Relaxed structures: Ni

In pure Ni, the spins of the Ni atoms were started parallel, alternating in sign from one plane of Ni to the next, or absent. The atoms, the lattice and the sizes of the moments relaxed in each state.

Ni (Fm-3m), spins ferromagnetic, relaxed in AM05 (Quantum ESPRESSO):
{"group": "Fm-3m", "cell": {"a": 3.452}, "sites": [["Ni", "4a", 0, 0, 0]]}

Ni (Fm-3m), no spin, relaxed in AM05 (Quantum ESPRESSO):
{"group": "Fm-3m", "cell": {"a": 3.448}, "sites": [["Ni", "4a", 0, 0, 0]]}
